Relaxed structures: HfNbTi2C4

In HfNbTi2C4, every Ti atom was replaced by V, Mo or W. Each began in the structure of HfNbTi2C4, and the atoms and the lattice relaxed within its symmetry.

HfNbTi2C4 (Pmm2), relaxed in PBEsol (our DFT code):
{"group": "Pmm2", "cell": {"a": 3.123, "b": 4.425, "c": 6.238}, "sites": [["C", "1b", 0, 0.5, 0.0044], ["C", "1b", 0, 0.5, 0.4971], ["C", "1c", 0.5, 0, 0.2394], ["C", "1c", 0.5, 0, 0.7595], ["Hf", "1a", 0, 0, 0.4965], ["Nb", "1d", 0.5, 0.5, 0.7549], ["Ti", "1a", 0, 0, 0.0022], ["Ti", "1d", 0.5, 0.5, 0.2461]]}

HfNbTi2C4 (Pmm2), relaxed in rev-vdW-DF2 (VASP):
{"group": "Pmm2", "cell": {"a": 3.14, "b": 4.449, "c": 6.272}, "sites": [["C", "1b", 0, 0.5, 0.0042], ["C", "1b", 0, 0.5, 0.4974], ["C", "1c", 0.5, 0, 0.2395], ["C", "1c", 0.5, 0, 0.7593], ["Hf", "1a", 0, 0, 0.4965], ["Nb", "1d", 0.5, 0.5, 0.7549], ["Ti", "1a", 0, 0, 0.0022], ["Ti", "1d", 0.5, 0.5, 0.246]]}

HfNbTi2C4 (Pmm2), relaxed in SOGGA11 (VASP):
{"group": "Pmm2", "cell": {"a": 3.169, "b": 4.48, "c": 6.33}, "sites": [["C", "1b", 0, 0.5, 0.0004], ["C", "1b", 0, 0.5, 0.5014], ["C", "1c", 0.5, 0, 0.2411], ["C", "1c", 0.5, 0, 0.7577], ["Hf", "1a", 0, 0, 0.4965], ["Nb", "1d", 0.5, 0.5, 0.7555], ["Ti", "1a", 0, 0, 0.0023], ["Ti", "1d", 0.5, 0.5, 0.2451]]}

HfNbTi2C4 (Pmm2), relaxed in r2SCAN+SOC (our DFT code):
{"group": "Pmm2", "cell": {"a": 3.147, "b": 4.454, "c": 6.286}, "sites": [["C", "1b", 0, 0.5, 0.0038], ["C", "1b", 0, 0.5, 0.4977], ["C", "1c", 0.5, 0, 0.2401], ["C", "1c", 0.5, 0, 0.7588], ["Hf", "1a", 0, 0, 0.4962], ["Nb", "1d", 0.5, 0.5, 0.755], ["Ti", "1a", 0, 0, 0.0025], ["Ti", "1d", 0.5, 0.5, 0.2458]]}

HfNbTi2C4 (Pmm2), relaxed in HSE06 (our DFT code):
{"group": "Pmm2", "cell": {"a": 3.13, "b": 4.446, "c": 6.252}, "sites": [["C", "1b", 0, 0.5, 0.004], ["C", "1b", 0, 0.5, 0.4975], ["C", "1c", 0.5, 0, 0.2385], ["C", "1c", 0.5, 0, 0.7604], ["Hf", "1a", 0, 0, 0.4965], ["Nb", "1d", 0.5, 0.5, 0.7548], ["Ti", "1a", 0, 0, 0.0022], ["Ti", "1d", 0.5, 0.5, 0.2461]]}

HfNbV2C4 (Pmm2), relaxed in PBEsol (our DFT code):
{"group": "Pmm2", "cell": {"a": 3.056, "b": 4.36, "c": 6.131}, "sites": [["C", "1b", 0, 0.5, 0.0139], ["C", "1b", 0, 0.5, 0.4917], ["C", "1c", 0.5, 0, 0.2318], ["C", "1c", 0.5, 0, 0.7634], ["Hf", "1a", 0, 0, 0.4931], ["Nb", "1d", 0.5, 0.5, 0.7624], ["V", "1a", 0, 0, 0.0024], ["V", "1d", 0.5, 0.5, 0.2413]]}

HfNbV2C4 (Pmm2), relaxed in SOGGA11 (VASP):
{"group": "Pmm2", "cell": {"a": 3.108, "b": 4.419, "c": 6.225}, "sites": [["C", "1b", 0, 0.5, 0.0083], ["C", "1b", 0, 0.5, 0.4976], ["C", "1c", 0.5, 0, 0.2346], ["C", "1c", 0.5, 0, 0.7612], ["Hf", "1a", 0, 0, 0.4932], ["Nb", "1d", 0.5, 0.5, 0.7626], ["V", "1a", 0, 0, 0.0034], ["V", "1d", 0.5, 0.5, 0.239]]}

HfNbV2C4 (Pmm2), relaxed in r2SCAN+SOC (our DFT code):
{"group": "Pmm2", "cell": {"a": 3.078, "b": 4.388, "c": 6.175}, "sites": [["C", "1b", 0, 0.5, 0.0133], ["C", "1b", 0, 0.5, 0.4929], ["C", "1c", 0.5, 0, 0.2328], ["C", "1c", 0.5, 0, 0.7624], ["Hf", "1a", 0, 0, 0.4926], ["Nb", "1d", 0.5, 0.5, 0.7634], ["V", "1a", 0, 0, 0.0034], ["V", "1d", 0.5, 0.5, 0.2392]]}

HfNbV2C4 (Pmm2), relaxed in HSE06 (our DFT code):
{"group": "Pmm2", "cell": {"a": 3.059, "b": 4.36, "c": 6.148}, "sites": [["C", "1b", 0, 0.5, 0.0141], ["C", "1b", 0, 0.5, 0.4926], ["C", "1c", 0.5, 0, 0.2309], ["C", "1c", 0.5, 0, 0.764], ["Hf", "1a", 0, 0, 0.4926], ["Nb", "1d", 0.5, 0.5, 0.7645], ["V", "1a", 0, 0, 0.0036], ["V", "1d", 0.5, 0.5, 0.2376]]}

HfNbV2C4 (Pmm2), relaxed in rev-vdW-DF2 (CP2K):
{"group": "Pmm2", "cell": {"a": 3.081, "b": 4.392, "c": 6.176}, "sites": [["C", "1b", 0, 0.5, 0.0145], ["C", "1b", 0, 0.5, 0.4914], ["C", "1c", 0.5, 0, 0.2331], ["C", "1c", 0.5, 0, 0.7618], ["Hf", "1a", 0, 0, 0.4929], ["Nb", "1d", 0.5, 0.5, 0.7629], ["V", "1a", 0, 0, 0.0027], ["V", "1d", 0.5, 0.5, 0.2409]]}

HfNbMo2C4 (Pmm2), unstable to distortion according to a learned potential, relaxed in PBEsol (our DFT code):
{"group": "Pmm2", "cell": {"a": 3.122, "b": 4.428, "c": 6.255}, "sites": [["C", "1b", 0, 0.5, 0.0053], ["C", "1b", 0, 0.5, 0.4985], ["C", "1c", 0.5, 0, 0.2402], ["C", "1c", 0.5, 0, 0.7556], ["Hf", "1a", 0, 0, 0.4969], ["Mo", "1a", 0, 0, 0.9978], ["Mo", "1d", 0.5, 0.5, 0.2491], ["Nb", "1d", 0.5, 0.5, 0.7567]]}

HfNbMo2C4 (Pmm2), unstable to distortion according to a learned potential, relaxed in SOGGA11 (VASP):
{"group": "Pmm2", "cell": {"a": 3.15, "b": 4.468, "c": 6.301}, "sites": [["C", "1b", 0, 0.5, 0.0041], ["C", "1b", 0, 0.5, 0.4993], ["C", "1c", 0.5, 0, 0.2394], ["C", "1c", 0.5, 0, 0.7572], ["Hf", "1a", 0, 0, 0.4968], ["Mo", "1a", 0, 0, 0.9988], ["Mo", "1d", 0.5, 0.5, 0.245], ["Nb", "1d", 0.5, 0.5, 0.7594]]}

HfNbMo2C4 (Pmm2), unstable to distortion according to a learned potential, relaxed in r2SCAN+SOC (our DFT code):
{"group": "Pmm2", "cell": {"a": 3.146, "b": 4.457, "c": 6.294}, "sites": [["C", "1b", 0, 0.5, 0.0043], ["C", "1b", 0, 0.5, 0.4992], ["C", "1c", 0.5, 0, 0.2413], ["C", "1c", 0.5, 0, 0.7549], ["Hf", "1a", 0, 0, 0.4966], ["Mo", "1a", 0, 0, 0.9986], ["Mo", "1d", 0.5, 0.5, 0.2466], ["Nb", "1d", 0.5, 0.5, 0.7583]]}

HfNbMo2C4 (Pmm2), unstable to distortion according to a learned potential, relaxed in HSE06 (our DFT code):
{"group": "Pmm2", "cell": {"a": 3.129, "b": 4.43, "c": 6.26}, "sites": [["C", "1b", 0, 0.5, 0.0037], ["C", "1b", 0, 0.5, 0.4994], ["C", "1c", 0.5, 0, 0.2404], ["C", "1c", 0.5, 0, 0.7565], ["Hf", "1a", 0, 0, 0.4965], ["Mo", "1a", 0, 0, 0.9992], ["Mo", "1d", 0.5, 0.5, 0.2451], ["Nb", "1d", 0.5, 0.5, 0.7591]]}

HfNbMo2C4 (Pmm2), unstable to distortion according to a learned potential, relaxed in rev-vdW-DF2 (CP2K):
{"group": "Pmm2", "cell": {"a": 3.151, "b": 4.464, "c": 6.305}, "sites": [["C", "1b", 0, 0.5, 0.0055], ["C", "1b", 0, 0.5, 0.4987], ["C", "1c", 0.5, 0, 0.2417], ["C", "1c", 0.5, 0, 0.7537], ["Hf", "1a", 0, 0, 0.4971], ["Mo", "1a", 0, 0, 0.9975], ["Mo", "1d", 0.5, 0.5, 0.2494], ["Nb", "1d", 0.5, 0.5, 0.7565]]}

HfNbW2C4 (Pmm2), unstable to distortion according to a learned potential, relaxed in r2SCAN (our DFT code):
{"group": "Pmm2", "cell": {"a": 3.142, "b": 4.457, "c": 6.297}, "sites": [["C", "1b", 0, 0.5, 0.007], ["C", "1b", 0, 0.5, 0.4946], ["C", "1c", 0.5, 0, 0.2401], ["C", "1c", 0.5, 0, 0.7568], ["Hf", "1a", 0, 0, 0.4984], ["Nb", "1d", 0.5, 0.5, 0.7579], ["W", "1a", 0, 0, 0.9964], ["W", "1d", 0.5, 0.5, 0.249]]}

HfNbW2C4 (Pmm2), unstable to distortion according to a learned potential, relaxed in PBEsol (our DFT code):
{"group": "Pmm2", "cell": {"a": 3.124, "b": 4.431, "c": 6.26}, "sites": [["C", "1b", 0, 0.5, 0.0067], ["C", "1b", 0, 0.5, 0.4952], ["C", "1c", 0.5, 0, 0.24], ["C", "1c", 0.5, 0, 0.7569], ["Hf", "1a", 0, 0, 0.4986], ["Nb", "1d", 0.5, 0.5, 0.7555], ["W", "1a", 0, 0, 0.9966], ["W", "1d", 0.5, 0.5, 0.2505]]}

HfNbW2C4 (Pmm2), unstable to distortion according to a learned potential, relaxed in rev-vdW-DF2 (VASP):
{"group": "Pmm2", "cell": {"a": 3.142, "b": 4.456, "c": 6.293}, "sites": [["C", "1b", 0, 0.5, 0.0064], ["C", "1b", 0, 0.5, 0.4957], ["C", "1c", 0.5, 0, 0.2404], ["C", "1c", 0.5, 0, 0.7564], ["Hf", "1a", 0, 0, 0.4986], ["Nb", "1d", 0.5, 0.5, 0.7555], ["W", "1a", 0, 0, 0.9964], ["W", "1d", 0.5, 0.5, 0.2507]]}

HfNbW2C4 (Pmm2), unstable to distortion according to a learned potential, relaxed in SOGGA11 (VASP):
{"group": "Pmm2", "cell": {"a": 3.155, "b": 4.477, "c": 6.318}, "sites": [["C", "1b", 0, 0.5, 0.0057], ["C", "1b", 0, 0.5, 0.4947], ["C", "1c", 0.5, 0, 0.2394], ["C", "1c", 0.5, 0, 0.7582], ["Hf", "1a", 0, 0, 0.499], ["Nb", "1d", 0.5, 0.5, 0.758], ["W", "1a", 0, 0, 0.9964], ["W", "1d", 0.5, 0.5, 0.2486]]}

HfNbW2C4 (Pmm2), unstable to distortion according to a learned potential, relaxed in r2SCAN+SOC (our DFT code):
{"group": "Pmm2", "cell": {"a": 3.142, "b": 4.457, "c": 6.293}, "sites": [["C", "1b", 0, 0.5, 0.0071], ["C", "1b", 0, 0.5, 0.4946], ["C", "1c", 0.5, 0, 0.2401], ["C", "1c", 0.5, 0, 0.7567], ["Hf", "1a", 0, 0, 0.4983], ["Nb", "1d", 0.5, 0.5, 0.7578], ["W", "1a", 0, 0, 0.9964], ["W", "1d", 0.5, 0.5, 0.2492]]}

HfNbW2C4 (Pmm2), unstable to distortion according to a learned potential, relaxed in HSE06 (our DFT code):
{"group": "Pmm2", "cell": {"a": 3.128, "b": 4.429, "c": 6.279}, "sites": [["C", "1b", 0, 0.5, 0.0052], ["C", "1b", 0, 0.5, 0.496], ["C", "1c", 0.5, 0, 0.2402], ["C", "1c", 0.5, 0, 0.7573], ["Hf", "1a", 0, 0, 0.4983], ["Nb", "1d", 0.5, 0.5, 0.7569], ["W", "1a", 0, 0, 0.9969], ["W", "1d", 0.5, 0.5, 0.2491]]}

HfNbV2C4 (Pmm2), held on the lattice of HfNbTi2C4, relaxed in r2SCAN (our DFT code):
{"group": "Pmm2", "cell": {"a": 3.147, "b": 4.455, "c": 6.287}, "sites": [["C", "1b", 0, 0.5, 0.0121], ["C", "1b", 0, 0.5, 0.4953], ["C", "1c", 0.5, 0, 0.2334], ["C", "1c", 0.5, 0, 0.7618], ["Hf", "1a", 0, 0, 0.4923], ["Nb", "1d", 0.5, 0.5, 0.7643], ["V", "1a", 0, 0, 0.0042], ["V", "1d", 0.5, 0.5, 0.2366]]}

HfNbV2C4 (Pmm2), held on the lattice of HfNbTi2C4, relaxed in PBEsol (our DFT code):
{"group": "Pmm2", "cell": {"a": 3.123, "b": 4.425, "c": 6.238}, "sites": [["C", "1b", 0, 0.5, 0.0127], ["C", "1b", 0, 0.5, 0.4938], ["C", "1c", 0.5, 0, 0.2326], ["C", "1c", 0.5, 0, 0.7627], ["Hf", "1a", 0, 0, 0.4928], ["Nb", "1d", 0.5, 0.5, 0.7637], ["V", "1a", 0, 0, 0.0032], ["V", "1d", 0.5, 0.5, 0.2385]]}

HfNbV2C4 (Pmm2), held on the lattice of HfNbTi2C4, relaxed in SOGGA11 (VASP):
{"group": "Pmm2", "cell": {"a": 3.169, "b": 4.48, "c": 6.33}, "sites": [["C", "1b", 0, 0.5, 0.007], ["C", "1b", 0, 0.5, 0.4994], ["C", "1c", 0.5, 0, 0.2356], ["C", "1c", 0.5, 0, 0.7605], ["Hf", "1a", 0, 0, 0.4931], ["Nb", "1d", 0.5, 0.5, 0.7633], ["V", "1a", 0, 0, 0.0039], ["V", "1d", 0.5, 0.5, 0.2372]]}

HfNbV2C4 (Pmm2), held on the lattice of HfNbTi2C4, relaxed in r2SCAN+SOC (our DFT code):
{"group": "Pmm2", "cell": {"a": 3.147, "b": 4.454, "c": 6.286}, "sites": [["C", "1b", 0, 0.5, 0.0121], ["C", "1b", 0, 0.5, 0.4954], ["C", "1c", 0.5, 0, 0.2336], ["C", "1c", 0.5, 0, 0.7617], ["Hf", "1a", 0, 0, 0.4923], ["Nb", "1d", 0.5, 0.5, 0.7643], ["V", "1a", 0, 0, 0.0042], ["V", "1d", 0.5, 0.5, 0.2364]]}

HfNbV2C4 (Pmm2), held on the lattice of HfNbTi2C4, relaxed in HSE06 (our DFT code):
{"group": "Pmm2", "cell": {"a": 3.13, "b": 4.446, "c": 6.253}, "sites": [["C", "1b", 0, 0.5, 0.013], ["C", "1b", 0, 0.5, 0.4951], ["C", "1c", 0.5, 0, 0.2314], ["C", "1c", 0.5, 0, 0.7636], ["Hf", "1a", 0, 0, 0.4924], ["Nb", "1d", 0.5, 0.5, 0.7652], ["V", "1a", 0, 0, 0.0044], ["V", "1d", 0.5, 0.5, 0.235]]}

HfNbV2C4 (Pmm2), held on the lattice of HfNbTi2C4, relaxed in rev-vdW-DF2 (CP2K):
{"group": "Pmm2", "cell": {"a": 3.146, "b": 4.455, "c": 6.281}, "sites": [["C", "1b", 0, 0.5, 0.0133], ["C", "1b", 0, 0.5, 0.4933], ["C", "1c", 0.5, 0, 0.2339], ["C", "1c", 0.5, 0, 0.7612], ["Hf", "1a", 0, 0, 0.4926], ["Nb", "1d", 0.5, 0.5, 0.7639], ["V", "1a", 0, 0, 0.0034], ["V", "1d", 0.5, 0.5, 0.2384]]}
